Relaxed structures: NiGe2

In NiGe2, every Ni atom was replaced by Co, Ru, Pd or Pt. Each began in the structure of NiGe2, and the atoms and the lattice relaxed within its symmetry.

NiGe2 (Cmce), relaxed in LDA (SIESTA):
{"group": "Cmce", "cell": {"a": 10.745, "b": 5.688, "c": 5.677}, "sites": [["Ge", "8e", 0.25, 0.2497, 0.75], ["Ge", "8f", 0, 0.1553, 0.6567], ["Ni", "8d", 0.1148, 0, 0]]}

CoGe2 (Cmce), relaxed in LDA (SIESTA):
{"group": "Cmce", "cell": {"a": 10.708, "b": 5.566, "c": 5.569}, "sites": [["Co", "8d", 0.1163, 0, 0], ["Ge", "8e", 0.25, 0.2473, 0.75], ["Ge", "8f", 0, 0.1584, 0.3415]]}

RuGe2 (Cmce), relaxed in LDA (SIESTA):
{"group": "Cmce", "cell": {"a": 11.692, "b": 5.709, "c": 5.718}, "sites": [["Ge", "8e", 0.25, 0.2451, 0.75], ["Ge", "8f", 0, 0.1519, 0.3474], ["Ru", "8d", 0.1162, 0, 0]]}

PdGe2 (Cmce), relaxed in LDA (SIESTA):
{"group": "Cmce", "cell": {"a": 11.497, "b": 5.956, "c": 5.939}, "sites": [["Ge", "8e", 0.25, 0.2477, 0.75], ["Ge", "8f", 0, 0.1499, 0.6504], ["Pd", "8d", 0.1166, 0, 0]]}

PtGe2 (Cmce), relaxed in PBEsol (VASP):
{"group": "Cmce", "cell": {"a": 11.573, "b": 5.995, "c": 5.98}, "sites": [["Ge", "8e", 0.25, 0.2492, 0.75], ["Ge", "8f", 0, 0.149, 0.6493], ["Pt", "8d", 0.1189, 0, 0]]}

PtGe2 (Cmce), relaxed in LDA (SIESTA):
{"group": "Cmce", "cell": {"a": 11.559, "b": 5.987, "c": 5.971}, "sites": [["Ge", "8e", 0.25, 0.2489, 0.75], ["Ge", "8f", 0, 0.1485, 0.6489], ["Pt", "8d", 0.1183, 0, 0]]}

PtGe2 (Cmce), held on the lattice of NiGe2, relaxed in r2SCAN (VASP):
{"group": "Cmce", "cell": {"a": 10.834, "b": 5.735, "c": 5.723}, "sites": [["Ge", "8e", 0.25, 0.2491, 0.75], ["Ge", "8f", 0, 0.1458, 0.6461], ["Pt", "8d", 0.1217, 0, 0]]}

PtGe2 (Cmce), held on the lattice of NiGe2, relaxed in PBEsol (VASP):
{"group": "Cmce", "cell": {"a": 10.804, "b": 5.719, "c": 5.706}, "sites": [["Ge", "8e", 0.25, 0.2496, 0.25], ["Ge", "8f", 0, 0.146, 0.6461], ["Pt", "8d", 0.1212, 0, 0]]}

PtGe2 (Cmce), held on the lattice of NiGe2, relaxed in LDA (SIESTA):
{"group": "Cmce", "cell": {"a": 10.745, "b": 5.688, "c": 5.677}, "sites": [["Ge", "8e", 0.25, 0.2494, 0.25], ["Ge", "8f", 0, 0.1458, 0.6459], ["Pt", "8d", 0.1209, 0, 0]]}
